Relaxed structures: BaIn4

One point defect at a time was put into BaIn4: Ba vacancy; In interstitial. The perfect cell has 25 atoms. Its lattice was held, and the atoms relaxed.

BaIn4 (I4/mmm), relaxed in PBEsol (VASP):
{"group": "I4/mmm", "cell": {"a": 4.937, "c": 11.985}, "sites": [["Ba", "2a", 0, 0, 0], ["In", "4d", 0, 0.5, 0.25], ["In", "4e", 0, 0, 0.3836]]}

A neutral Ba vacancy in BaIn4 (I4/mmm), 25-atom cell, relaxed in PBEsol (VASP):
{"group": "P-1", "cell": {"a": 9.841, "b": 9.841, "c": 9.841, "alpha": 104.98, "beta": 111.76, "gamma": 111.76}, "sites": [["Ba", "2i", 0.0985, 0.4004, 0.2], ["Ba", "2i", 0.2993, 0.2012, 0.6019], ["In", "2i", 0.0153, 0.7592, 0.2555], ["In", "2i", 0.0904, 0.7727, 0.5826], ["In", "2i", 0.1163, 0.0257, 0.8197], ["In", "2i", 0.188, 0.0453, 0.1446], ["In", "2i", 0.2126, 0.5581, 0.6594], ["In", "2i", 0.2891, 0.5704, 0.9824], ["In", "2i", 0.3171, 0.8325, 0.211], ["In", "2i", 0.3867, 0.8444, 0.5392], ["In", "2i", 0.412, 0.3521, 0.0568], ["In", "2i", 0.4912, 0.3734, 0.3853]]}

A neutral In interstitial in BaIn4 (I4/mmm), 25-atom cell, relaxed in PBEsol (VASP):
{"group": "I4", "cell": {"a": 11.04, "c": 11.985}, "sites": [["Ba", "2a", 0, 0, 0.2934], ["Ba", "8c", 0.0978, 0.7004, 0.6937], ["In", "2a", 0, 0, 0.0408], ["In", "2a", 0, 0, 0.5723], ["In", "2a", 0, 0, 0.8003], ["In", "4b", 0, 0.5, 0.4587], ["In", "8c", 0.0766, 0.7018, 0.3172], ["In", "8c", 0.0845, 0.7201, 0.0836], ["In", "8c", 0.1075, 0.2146, 0.924], ["In", "8c", 0.1194, 0.2131, 0.4629]]}
